Relaxed structures: Ni2Au3CuSn6

Films of Ni2Au3CuSn6 with (11-20) faces were cut to different thicknesses. Each has the bulk's composition, and bare surfaces. Indices refer to the conventional cell of the ordered crystal (P-31m). On the hexagonal axes of the simpler crystal in which Ni and Cu aren't told apart, (11-20) is of the type {10-10}. The in-plane lattice was held at the bulk's, and all atoms relaxed.

The (11-20) surface of Ni2Au3CuSn6 (P-31m), 3.6 Å film, relaxed in r2SCAN:
12
Lattice="5.3144 0 0 0 12.4559 0 0 0 15.4248" pbc="T T F"
Sn 4.528 0 6.255
Sn 4.01 3.95 6.926
Sn 4.01 8.506 6.926
Au 2.657 1.54 7.712
Ni 0 1.923 7.712
Cu 0 6.228 7.712
Au 2.657 6.228 7.712
Ni 0 10.533 7.712
Au 2.657 10.915 7.712
Sn 1.305 3.95 8.499
Sn 1.305 8.506 8.499
Sn 0.786 0 9.17

The (11-20) surface of Ni2Au3CuSn6 (P-31m), 3.6 Å film, relaxed in PBEsol:
12
Lattice="5.2803 0 0 0 12.3963 0 0 0 15.4248" pbc="T T F"
Sn 4.508 0 6.26
Sn 3.977 3.927 6.93
Sn 3.977 8.469 6.93
Au 2.64 1.519 7.712
Ni 0 1.921 7.712
Cu 0 6.198 7.712
Au 2.64 6.198 7.712
Ni 0 10.475 7.712
Au 2.64 10.877 7.712
Sn 1.303 3.927 8.495
Sn 1.303 8.469 8.495
Sn 0.772 0 9.165

The (11-20) surface of Ni2Au3CuSn6 (P-31m), 7.2 Å film, relaxed in r2SCAN:
24
Lattice="5.3144 0 0 0 12.4559 0 0 0 19.0043" pbc="T T F"
Sn 4.219 0 6.724
Sn 4.124 4.057 6.672
Sn 4.124 8.399 6.672
Cu 5.304 6.228 7.641
Au 2.665 6.228 7.741
Au 2.598 2.03 7.789
Ni 5.227 2.068 7.843
Au 2.598 10.426 7.789
Ni 5.227 10.388 7.843
Sn 1.098 0 8.84
Sn 1.137 4.139 8.777
Sn 1.137 8.317 8.777
Sn 4.177 2.089 10.227
Sn 4.216 6.228 10.165
Sn 4.177 10.367 10.227
Ni 0.087 4.16 11.161
Au 2.717 4.198 11.215
Ni 0.087 8.296 11.161
Au 2.717 8.258 11.215
Au 2.649 0 11.263
Cu 0.011 0 11.363
Sn 1.19 2.171 12.332
Sn 1.095 6.228 12.28
Sn 1.19 10.285 12.332

The (11-20) surface of Ni2Au3CuSn6 (P-31m), 7.2 Å film, relaxed in PBEsol:
24
Lattice="5.2803 0 0 0 12.3963 0 0 0 19.0043" pbc="T T F"
Sn 4.214 0 6.732
Sn 4.104 4.038 6.694
Sn 4.104 8.358 6.694
Cu 0.015 6.198 7.628
Au 2.653 6.198 7.728
Au 2.584 2.007 7.774
Ni 5.215 2.061 7.838
Ni 5.215 10.335 7.838
Au 2.584 10.389 7.774
Sn 1.155 4.116 8.807
Sn 1.155 8.28 8.807
Sn 1.097 0 8.881
Sn 4.183 6.198 10.123
Sn 4.125 2.082 10.197
Sn 4.125 10.315 10.197
Ni 0.065 4.137 11.166
Au 2.696 4.191 11.23
Au 2.696 8.205 11.23
Ni 0.065 8.259 11.166
Au 2.627 0 11.276
Cu 5.266 0 11.376
Sn 1.177 2.16 12.31
Sn 1.066 6.198 12.272
Sn 1.177 10.236 12.31

The (11-20) surface of Ni2Au3CuSn6 (P-31m), 10.7 Å film, relaxed in r2SCAN:
36
Lattice="5.3144 0 0 0 12.4559 0 0 0 22.5838" pbc="T T F"
Sn 4.158 0 6.627
Sn 4.051 4.079 6.617
Sn 4.051 8.377 6.617
Au 2.544 2.035 7.745
Cu 5.246 6.228 7.696
Au 2.544 10.421 7.745
Ni 5.201 2.08 7.775
Au 2.597 6.228 7.797
Ni 5.201 10.376 7.775
Sn 1.05 0 8.816
Sn 1.075 4.122 8.836
Sn 1.075 8.334 8.836
Sn 4.134 2.11 10.099
Sn 4.134 10.346 10.099
Sn 4.178 6.228 10.168
Cu 0 0 11.292
Au 2.657 0 11.292
Ni 0 4.135 11.292
Au 2.657 4.168 11.292
Ni 0 8.321 11.292
Au 2.657 8.288 11.292
Sn 1.136 6.228 12.416
Sn 1.18 2.11 12.484
Sn 1.18 10.346 12.484
Sn 4.239 4.122 13.748
Sn 4.239 8.334 13.748
Sn 4.265 0 13.768
Au 2.77 2.035 14.839
Ni 0.113 2.08 14.808
Au 2.718 6.228 14.787
Ni 0.113 10.376 14.808
Au 2.77 10.421 14.839
Cu 0.068 6.228 14.888
Sn 1.156 0 15.957
Sn 1.263 4.079 15.967
Sn 1.263 8.377 15.967

The (11-20) surface of Ni2Au3CuSn6 (P-31m), 10.7 Å film, relaxed in PBEsol:
36
Lattice="5.2803 0 0 0 12.3963 0 0 0 22.5838" pbc="T T F"
Sn 4.08 4.059 6.643
Sn 4.08 8.337 6.643
Sn 4.191 0 6.654
Au 2.56 2.02 7.723
Cu 5.267 6.198 7.7
Au 2.56 10.376 7.723
Ni 5.217 2.07 7.796
Au 2.615 6.198 7.778
Ni 5.217 10.326 7.796
Sn 1.104 0 8.855
Sn 1.129 4.101 8.871
Sn 1.129 8.295 8.871
Sn 4.102 2.104 10.093
Sn 4.161 6.198 10.146
Sn 4.102 10.292 10.093
Cu 0 0 11.292
Au 2.64 0 11.292
Ni 0 4.115 11.292
Au 2.64 4.16 11.292
Au 2.64 8.237 11.292
Ni 0 8.281 11.292
Sn 1.119 6.198 12.437
Sn 1.178 2.104 12.491
Sn 1.178 10.292 12.491
Sn 4.177 0 13.729
Sn 4.151 4.101 13.713
Sn 4.151 8.295 13.713
Ni 0.063 2.07 14.788
Au 2.665 6.198 14.805
Ni 0.063 10.326 14.788
Au 2.72 2.02 14.861
Cu 0.013 6.198 14.884
Au 2.72 10.376 14.861
Sn 1.089 0 15.93
Sn 1.201 4.059 15.941
Sn 1.201 8.337 15.941
